Monoclinic SrMg4S3O2 from first principles

SrMg4S3O2 was built from SrCa4S5 (C2/m) by replacing Ca by Mg, then replacing 40% of the S by O in an ordered pattern.

Our DFT code relaxed the cell in r2SCAN, with our DFT code's soft PAW datasets, plane waves to 500 eV, Gaussian smearing of 0.02 eV. That geometry also served for the hybrid HSE06 (VASP). A copy was also relaxed with PBEsol (our DFT code).

Computing times, on virtual CPUs of a shared Intel Xeon server
Method | k-points | One run
r2SCAN (our DFT code) | 6×6×6 | 3.3 min on 2 CPUs
PBEsol (our DFT code) | 6×6×6 | 3.2 min on 1 CPU
mTASK (VASP) | 6×6×6 | not given
HSE06 (VASP) | 4×4×4 | not given
One run is the wall time to compute the 10-atom cell from scratch, at fixed geometry with those k-points, plus any analysis of its bands, orbitals and charges, which differs between methods.

A machine-learned potential finds that this structure, once disturbed, distorts and gains at least 23 meV per atom. The formation energy's elemental references include the S8 molecule.

The crystal is monoclinic (Cm). Its primitive cell in POSCAR format:
SrMg4S3O2
1.0
0 -3.4904 0
-6.0872 1.7452 -0.2371
-1.9695 1.7452 -7.7591
S O Mg Sr
3 2 4 1
Direct
0.0006 0.4768 0.5244
0.7851 0.8899 0.6804
0.4023 0.6806 0.1241
0.2047 0.1131 0.2963
0.6495 0.3569 0.9422
0.7802 0.367 0.1933
0.2019 0.574 0.8299
0.5991 0.8025 0.3957
0.3532 0.1782 0.5282
0.0232 0.061 0.9854

Property | Method and value
Band gap (eV) | r2SCAN gives 2.94, HSE06 gives 3.32, PBEsol gives 2.14
Formation energy (eV/atom) | r2SCAN gives −2.074, PBEsol gives −1.895
Volume per atom (Å³) | r2SCAN gives 16.32, PBEsol gives 16.09
Harmonic-mean electron mass (m_e) | r2SCAN gives 0.316, PBEsol gives 0.277
Harmonic-mean hole mass (m_e) | PBEsol gives 0.76
Mean electronic permittivity | r2SCAN gives 4.33, PBEsol gives 4.87

In r2SCAN the gap is nearly direct; the valence edge is mainly S p. mTASK in the program VASP disagrees on the band gap, giving 4.94 eV.

At 0 K, r2SCAN finds it unstable, with imaginary vibration at the zone centre (down to 140i cm⁻¹).